Relaxed structures: KNaNb2O6

Biaxial strain was applied to KNaNb2O6 in the (001) plane. Positive strain is tensile. Indices refer to the conventional cell of the ordered crystal (Pm). On the tetragonal axes of the simpler crystal in which Na and Nb aren't told apart, (001) is of the type {001}. The atoms and the rest of the lattice relaxed, so that the only stress is the imposed one.

KNaNb2O6 (Pm), -0.75% biaxial strain in the (001) plane, relaxed in r2SCAN (doubtful: two programs disagree under PBEsol):
{"group": "Pm", "cell": {"a": 4.02, "b": 3.911, "c": 8.059, "beta": 90.46}, "sites": [["K", "1a", 0.0032, 0, 0.9997], ["Na", "1a", 0.9602, 0, 0.5118], ["Nb", "1b", 0.4864, 0.5, 0.7528], ["Nb", "1b", 0.4901, 0.5, 0.2592], ["O", "1a", 0.5304, 0, 0.7301], ["O", "1a", 0.5337, 0, 0.2385], ["O", "1b", 0.0228, 0.5, 0.7324], ["O", "1b", 0.0264, 0.5, 0.2451], ["O", "1b", 0.5166, 0.5, 0.9854], ["O", "1b", 0.5307, 0.5, 0.4893]]}

KNaNb2O6 (Pm), -0.75% biaxial strain in the (001) plane, relaxed in PBEsol (doubtful: two programs disagree under PBEsol):
{"group": "Pm", "cell": {"a": 3.991, "b": 3.909, "c": 8.036, "beta": 90.34}, "sites": [["K", "1a", 0.0038, 0, 0.9999], ["Na", "1a", 0.9698, 0, 0.5109], ["Nb", "1b", 0.4901, 0.5, 0.7528], ["Nb", "1b", 0.4926, 0.5, 0.2584], ["O", "1a", 0.5287, 0, 0.7307], ["O", "1a", 0.5305, 0, 0.2385], ["O", "1b", 0.02, 0.5, 0.7329], ["O", "1b", 0.0224, 0.5, 0.2438], ["O", "1b", 0.516, 0.5, 0.9866], ["O", "1b", 0.5266, 0.5, 0.4898]]}

KNaNb2O6 (Pm), -1.5% biaxial strain in the (001) plane, relaxed in r2SCAN (doubtful: two programs disagree under PBEsol):
{"group": "Pm", "cell": {"a": 3.99, "b": 3.881, "c": 8.153, "beta": 90.43}, "sites": [["K", "1a", 0.0047, 0, 0.0015], ["Na", "1a", 0.9764, 0, 0.517], ["Nb", "1b", 0.4899, 0.5, 0.7551], ["Nb", "1b", 0.4925, 0.5, 0.2624], ["O", "1a", 0.5296, 0, 0.7272], ["O", "1a", 0.531, 0, 0.2353], ["O", "1b", 0.0191, 0.5, 0.7311], ["O", "1b", 0.0218, 0.5, 0.2438], ["O", "1b", 0.5129, 0.5, 0.9829], ["O", "1b", 0.5226, 0.5, 0.4881]]}

KNaNb2O6 (Pm), -1.5% biaxial strain in the (001) plane, relaxed in PBEsol (doubtful: two programs disagree under PBEsol):
{"group": "Pm", "cell": {"a": 3.961, "b": 3.879, "c": 8.127, "beta": 90.34}, "sites": [["K", "1a", 0.0055, 0, 0.0022], ["Na", "1a", 0.9802, 0, 0.5167], ["Nb", "1b", 0.4938, 0.5, 0.7552], ["Nb", "1b", 0.4964, 0.5, 0.2614], ["O", "1a", 0.5271, 0, 0.7276], ["O", "1a", 0.5286, 0, 0.2354], ["O", "1b", 0.017, 0.5, 0.731], ["O", "1b", 0.0192, 0.5, 0.242], ["O", "1b", 0.5126, 0.5, 0.9842], ["O", "1b", 0.5201, 0.5, 0.4886]]}

KNaNb2O6 (Pm), -2.25% biaxial strain in the (001) plane, relaxed in r2SCAN (doubtful: two programs disagree under PBEsol):
{"group": "Pm", "cell": {"a": 3.96, "b": 3.852, "c": 8.275, "beta": 90.36}, "sites": [["K", "1a", 0.0061, 0, 0.0038], ["Na", "1a", 0.989, 0, 0.5239], ["Nb", "1b", 0.4946, 0.5, 0.757], ["Nb", "1b", 0.4967, 0.5, 0.2659], ["O", "1a", 0.5264, 0, 0.2318], ["O", "1a", 0.5267, 0, 0.7232], ["O", "1b", 0.016, 0.5, 0.7296], ["O", "1b", 0.0181, 0.5, 0.2428], ["O", "1b", 0.5104, 0.5, 0.9794], ["O", "1b", 0.5166, 0.5, 0.4868]]}

KNaNb2O6 (Pm), -2.25% biaxial strain in the (001) plane, relaxed in PBEsol (doubtful: two programs disagree under PBEsol):
{"group": "Pm", "cell": {"a": 3.931, "b": 3.85, "c": 8.231, "beta": 90.27}, "sites": [["K", "1a", 0.0068, 0, 0.0044], ["Na", "1a", 0.9904, 0, 0.5226], ["Nb", "1b", 0.4983, 0.5, 0.7571], ["Nb", "1b", 0.5002, 0.5, 0.2645], ["O", "1a", 0.5245, 0, 0.7243], ["O", "1a", 0.5247, 0, 0.2322], ["O", "1b", 0.0146, 0.5, 0.7296], ["O", "1b", 0.0155, 0.5, 0.2406], ["O", "1b", 0.5103, 0.5, 0.9814], ["O", "1b", 0.5151, 0.5, 0.4874]]}

KNaNb2O6 (Pm), -2.25% biaxial strain in the (001) plane, other dimensions held, relaxed in r2SCAN:
{"group": "Pm", "cell": {"a": 3.96, "b": 3.852, "c": 7.974, "beta": 90.4}, "sites": [["K", "1a", 0.0046, 0, 0.9993], ["Na", "1a", 0.9721, 0, 0.5103], ["Nb", "1b", 0.4898, 0.5, 0.7529], ["Nb", "1b", 0.492, 0.5, 0.2589], ["O", "1a", 0.5317, 0, 0.7286], ["O", "1a", 0.5329, 0, 0.2369], ["O", "1b", 0.0178, 0.5, 0.7323], ["O", "1b", 0.0194, 0.5, 0.2459], ["O", "1b", 0.5147, 0.5, 0.988], ["O", "1b", 0.5255, 0.5, 0.4911]]}

KNaNb2O6 (Pm), -2.25% biaxial strain in the (001) plane, other dimensions held, relaxed in PBEsol:
{"group": "Pm", "cell": {"a": 3.931, "b": 3.85, "c": 7.959, "beta": 90.31}, "sites": [["K", "1a", 0.0053, 0, 0.9997], ["Na", "1a", 0.982, 0, 0.5102], ["Nb", "1b", 0.4938, 0.5, 0.7533], ["Nb", "1b", 0.4952, 0.5, 0.2585], ["O", "1a", 0.5292, 0, 0.7289], ["O", "1a", 0.5295, 0, 0.2367], ["O", "1b", 0.0153, 0.5, 0.7324], ["O", "1b", 0.0161, 0.5, 0.2441], ["O", "1b", 0.5136, 0.5, 0.9888], ["O", "1b", 0.5206, 0.5, 0.4915]]}
